Relaxed structures: Ag3In

In Ag3In, every In atom was replaced by Al, Zn or Ga. Each began in the structure of Ag3In, and the atoms and the lattice relaxed within its symmetry.

Ag3In (Pm-3m), relaxed in optB88-vdW (Quantum ESPRESSO):
{"group": "Pm-3m", "cell": {"a": 4.226}, "sites": [["Ag", "3c", 0, 0.5, 0.5], ["In", "1a", 0, 0, 0]]}

Ag3Al (Pm-3m), relaxed in optB88-vdW (Quantum ESPRESSO):
{"group": "Pm-3m", "cell": {"a": 4.094}, "sites": [["Ag", "3c", 0, 0.5, 0.5], ["Al", "1a", 0, 0, 0]]}

Ag3Zn (Pm-3m), relaxed in r2SCAN (our DFT code):
{"group": "Pm-3m", "cell": {"a": 4.041}, "sites": [["Ag", "3c", 0, 0.5, 0.5], ["Zn", "1a", 0, 0, 0]]}

Ag3Zn (Pm-3m), relaxed in optB88-vdW (Quantum ESPRESSO):
{"group": "Pm-3m", "cell": {"a": 4.077}, "sites": [["Ag", "3c", 0, 0.5, 0.5], ["Zn", "1a", 0, 0, 0]]}

Ag3Ga (Pm-3m), relaxed in optB88-vdW (Quantum ESPRESSO):
{"group": "Pm-3m", "cell": {"a": 4.123}, "sites": [["Ag", "3c", 0, 0.5, 0.5], ["Ga", "1a", 0, 0, 0]]}

Ag3Al (Pm-3m), held on the lattice of Ag3In, relaxed in r2SCAN (our DFT code):
{"group": "Pm-3m", "cell": {"a": 4.188}, "sites": [["Ag", "3c", 0, 0.5, 0.5], ["Al", "1a", 0, 0, 0]]}

Ag3Al (Pm-3m), held on the lattice of Ag3In, relaxed in PBEsol (our DFT code):
{"group": "Pm-3m", "cell": {"a": 4.14}, "sites": [["Ag", "3c", 0, 0.5, 0.5], ["Al", "1a", 0, 0, 0]]}

Ag3Al (Pm-3m), held on the lattice of Ag3In, relaxed in optB88-vdW (Quantum ESPRESSO):
{"group": "Pm-3m", "cell": {"a": 4.226}, "sites": [["Ag", "3c", 0, 0.5, 0.5], ["Al", "1a", 0, 0, 0]]}
